WSi3C4 (R3m)

WSi3C4 was derived from NbSi3C4 (R3m; itself made from SiC by substitution) by replacing Nb by W.

We optimised the atoms and lattice with plane-wave r2SCAN in VASP, keeping the symmetry. We then ran the hybrid HSE06 (VASP) on the result. For comparison we relaxed it with PBEsol (VASP) and the machine-learned potential SevenNet-l3i5.

Computing times, on virtual CPUs of a shared Intel Xeon server
Method | k-points | One run
r2SCAN (VASP) | 13×13×13 | 2.5 min on 4 CPUs
PBEsol (VASP) | 13×13×13 | 2.4 min on 2 CPUs
LAK (VASP) | 13×13×13 | 11 min on 1 CPU
HSE06 (VASP) | 10×10×10 | 46 min on 16 CPUs
SevenNet-l3i5 | n/a | under 1 s on 1 CPU
One run is the wall time to compute the 8-atom cell from scratch, at fixed geometry with those k-points, plus any analysis of its bands, orbitals and charges, which differs between methods. HSE06 (VASP) takes its exact exchange from every second k-point along each axis.

The formation energy's elemental references include diamond-cubic C. HSE06 tends to make a metal's bands too wide and its moments too large, so a GGA is often nearer to measurement. The density of states is a broadened average over interpolated bands, and can be 20% or more from the value at the Fermi level itself.

data_WSi3C4
_symmetry_space_group_name_H-M 'R3m'
_symmetry_Int_Tables_number 160
_cell_length_a 3.093
_cell_length_b 3.093
_cell_length_c 31.817
_cell_angle_alpha 90
_cell_angle_beta 90
_cell_angle_gamma 120
loop_
_atom_site_label
_atom_site_fract_x
_atom_site_fract_y
_atom_site_fract_z
C1 0 0 0.9938
C2 0 0 0.757
C3 0 0 0.5025
C4 0 0 0.2481
Si1 0 0 0.817
Si2 0 0 0.5626
Si3 0 0 0.3084
W1 0 0 0.0606

Property | r2SCAN | HSE06 | PBEsol | SevenNet-l3i5
Formation energy (eV/atom) | −0.042 | n/a | 0.030 | 0.001
Volume per atom (Å³) | 10.98 | n/a | 10.95 | 11.16
Bulk modulus (GPa) | n/a | n/a | n/a | 221
Density of states at E_F (states/eV per atom) | 0.21 | 0.13 | 0.22 | n/a

It has no band gap in r2SCAN, and the states at the Fermi level are mainly W d. It has none in HSE06 either.

At 0 K, SevenNet-l3i5 finds no imaginary vibration in a supercell of 32 atoms.